Relaxed structures: Y2PtPd5

One point defect at a time was put into Y2PtPd5: Pt-on-Y antisite; Kr interstitial. The perfect cell has 32 atoms. Its lattice was held, and the atoms relaxed.

Y2PtPd5 (Pbam), relaxed in PBEsol:
{"group": "Pbam", "cell": {"a": 5.734, "b": 11.471, "c": 4.063}, "sites": [["Pd", "2b", 0, 0, 0.5], ["Pd", "4g", 0.248, 0.3753, 0], ["Pd", "4h", 0.002, 0.7496, 0.5], ["Pt", "2d", 0, 0.5, 0.5], ["Y", "4g", 0.2489, 0.125, 0]]}

A neutral Pt-on-Y antisite in Y2PtPd5 (Pbam), 32-atom cell, relaxed in PBEsol:
32
Lattice="-5.7343 0 -4.063 5.7343 0 -4.063 0 -11.4712 0" pbc="T T T"
Pd 0.026 -11.434 -6.146
Pd 0.014 -8.637 -6.149
Pd -2.872 -5.744 -6.09
Pt 0.01 -5.748 -6.099
Pd 0.018 -2.865 -6.099
Pd -2.863 -2.848 -6.087
Pt -2.897 -11.435 -6.041
Pd -2.91 -8.644 -6.041
Pt -4.306 -10.033 -4.063
Pd -1.49 -10.042 -4.063
Y 1.427 -10.034 -4.063
Pd 4.326 -10.045 -4.063
Pd -4.312 -7.249 -4.063
Y -1.428 -7.181 -4.063
Pd 1.424 -7.18 -4.063
Y 4.284 -7.182 -4.063
Y -4.293 -4.304 -4.063
Pd -1.413 -4.309 -4.063
Y 1.441 -4.301 -4.063
Pd 4.305 -4.306 -4.063
Y -1.41 -1.427 -4.063
Pd 1.448 -1.412 -4.063
Y 4.296 -1.422 -4.063
Pd -4.287 -1.346 -4.063
Pt -2.897 -11.435 -2.085
Pd -2.91 -8.644 -2.085
Pd 0.026 -11.434 -1.98
Pd 0.014 -8.637 -1.977
Pd -2.872 -5.744 -2.036
Pt 0.01 -5.748 -2.027
Pd 0.018 -2.865 -2.026
Pd -2.863 -2.848 -2.039

A neutral Kr interstitial in Y2PtPd5 (Pbam), 32-atom cell, relaxed in PBEsol:
33
Lattice="-5.7343 0 -4.063 5.7343 0 -4.063 0 -11.4712 0" pbc="T T T"
Pt -0.036 -5.938 -6.253
Pd -0.011 -2.676 -6.299
Pd -0.102 -11.421 -6.095
Pt 2.775 -11.411 -6.094
Pd -0.09 -8.652 -6.084
Pd 2.794 -8.683 -6.091
Pd 2.579 -5.996 -5.959
Pd 2.588 -2.646 -5.958
Kr -1.643 -4.142 -5.062
Pd 4.213 -4.321 -4.163
Y -4.381 -10.042 -4.053
Pd -1.514 -10.027 -4.059
Y 1.35 -10.041 -4.057
Pd 4.217 -10.038 -4.052
Pd 1.283 -7.272 -4.051
Y 4.235 -7.299 -4.127
Y 1.282 -4.335 -4.065
Pd -4.304 -1.358 -4.066
Pd 1.246 -1.344 -4.083
Y 4.22 -1.304 -4.126
Pd -4.283 -7.265 -4.046
Y -1.498 -7.221 -4.006
Y -4.383 -4.322 -4.047
Y -1.527 -1.336 -4.013
Pd -1.517 -4.335 -2.746
Pd 2.674 -2.628 -2.284
Pd 2.78 -5.971 -2.212
Pd -0.077 -11.402 -2.029
Pt 2.797 -11.41 -2.024
Pd -0.072 -8.678 -2.028
Pd 2.804 -8.659 -2.018
Pt 0.157 -5.984 -1.918
Pd 0.09 -2.627 -1.91
